Relaxed structures: BaPbO3

The amount of N in BaPbO3 was varied, by putting it in place of one O atom (4-fold site) in cells of 20 and 10 atoms. In each cell the atoms and the lattice relaxed.

BaPbO3 (Imma), relaxed in PBE (VASP):
{"group": "Imma", "cell": {"a": 6.132, "b": 8.678, "c": 6.218}, "sites": [["Ba", "4e", 0, 0.25, 0.007], ["O", "4e", 0, 0.25, 0.5711], ["O", "8g", 0.25, 0.0411, 0.25], ["Pb", "4b", 0, 0, 0.5]]}

N substituting for O (4-fold site) in BaPbO3 (Imma), 8.33% N, spin-polarized, relaxed in PBE (VASP):
20
Lattice="6.1672 0 0.0527 -0.0535 0 -6.2478 0 8.7024 0" pbc="T T T"
Ba 6.059 2.103 -6.189
Pb 3.025 8.701 -6.217
O 2.872 6.54 -5.798
O 1.502 0.431 -4.673
N 1.502 3.913 -4.673
O 4.585 0.227 -4.646
O 4.585 4.1 -4.646
O 0.131 6.54 -3.548
Ba 3.111 2.103 -3.104
Ba 3.041 6.562 -3.062
Pb -0.021 8.701 -3.129
Pb 6.12 4.357 -3.042
O 5.968 2.165 -2.639
O 1.528 4.603 -1.549
O 4.612 4.812 -1.522
O 4.612 8.309 -1.522
O 1.528 8.474 -1.549
O 3.256 2.165 -0.406
Pb 3.104 4.357 -0.003
Ba 0.016 6.562 -0.036
